Cs2K2Co3O5 (P-1)

The starting structure is that of Cs2K2Cd3O5 (P-1), with Cd replaced by Co.

VASP relaxed the atoms and the lattice in PBE+U, with PBE PAW potentials (O, K_sv, Co, Cs_sv), a 520 eV cutoff, Gaussian smearing of 0.05 eV, U = 3.32 eV on Co d and 4×3×3 k-points along the computed cell's own vectors. r2SCAN was run once at that geometry, with no U, from the same starting spins. The spins are collinear and spin–orbit coupling is left out, so no moment has an orbital part. An atom's moment is the part within a sphere round it, so the atoms' moments needn't add up to the cell's. In a test, such moments on V to Ni lay typically 0.2 to 0.4 μB from measured ordered moments. In a test, a search of spin orders like the one below ended with antiparallel spins for three in four known antiferromagnets, and with parallel ones for seven in eight ferromagnets.

Computing times, on virtual CPUs of a shared server
Method | k-points | Work | Runs | Total CPU time
PBE+U (VASP) | 4×3×3 | 1 cell of 24 atoms, relaxed | 6 | 13 h
r2SCAN (VASP) | 4×3×3 | 1 cell of 24 atoms, fixed geometry | 1 | 3 h
A total includes any relaxation, mostly from another method's geometry, and further runs for band edges, spin states, other properties or references, whose cells and meshes can differ.

The PBE+U formation energy is against the pure elements, each relaxed by the same method but with no U on Co. It includes the fitted corrections of Wang et al. (2021) that the Materials Project uses: −0.687 eV for each O and −1.638 eV for each Co. In a test on known compounds, such values lay typically 0.05 eV per atom from measured enthalpies, and over 0.18 in one case of ten. It doesn't show whether the crystal is stable against other compounds.

Property | Method and value
Net spin moment of the 24-atom cell | PBE+U gives 0.00 μB, r2SCAN gives 0.00 μB
Formation energy | PBE+U gives −1.338 eV/atom
Volume | PBE+U gives 18.24 Å³ per atom

In PBE+U the state given has antiparallel spins that cancel, and a gap at the computed k-points. Its spins started with sizes of 4 μB on Co. The crystal was first relaxed from a start with parallel spins, and two other patterns of signs were then tried at that geometry. The lower lay 39 meV per atom of Co below the first state, so it was relaxed in its turn and is the one given. The first had parallel spins, with a net moment of 18.00 μB for this cell. An order that wasn't tried may lie lower. The relaxation kept the symmetry of the atoms and their starting spins. Any distortions of under 0.02 Å were then averaged out.

The crystal is triclinic (P-1). Its 24-atom cell in extended XYZ format, in Å:
24
Lattice="6.2791 0.0702 0.0089 2.8841 8.6023 -0.2753 2.5368 2.9049 8.0434" pbc="T T T"
O 9.627 9.321 7.581
O 4.479 3.671 2.171
O 2.074 2.256 0.196
O 3.211 1.224 3.167
O 8.49 10.354 4.61
O 3.259 3.972 5.352
O 7.221 7.906 5.606
O 8.441 7.605 2.425
O 5.277 1.135 0.299
O 6.423 10.442 7.478
K 4.867 10.078 5.311
K 5.66 7.804 7.703
K 6.04 3.774 0.074
K 6.833 1.499 2.466
Co 7.482 8.695 3.784
Co 3.437 3.779 7.328
Co 3.691 1.96 1.333
Co 8.263 7.798 0.45
Co 4.218 2.883 3.993
Co 8.009 9.617 6.444
Cs 3.632 6.82 5.021
Cs 6.407 4.488 5.966
Cs 5.293 7.09 1.811
Cs 8.068 4.757 2.756

Spin moments in μB, in the same order of atoms:
PBE+U: 0.01 −0.11 −0.01 −0.04 0.04 0.00 0.11 0.00 −0.06 0.06 0.00 0.00 0.00 0.00 2.60 2.60 −2.61 −2.60 −2.60 2.61 0.00 0.00 0.00 0.00
r2SCAN: 0.02 −0.15 −0.02 −0.06 0.06 0.00 0.15 0.00 −0.09 0.09 0.00 0.00 0.00 0.00 2.52 2.51 −2.53 −2.51 −2.52 2.53 0.00 0.00 0.00 0.00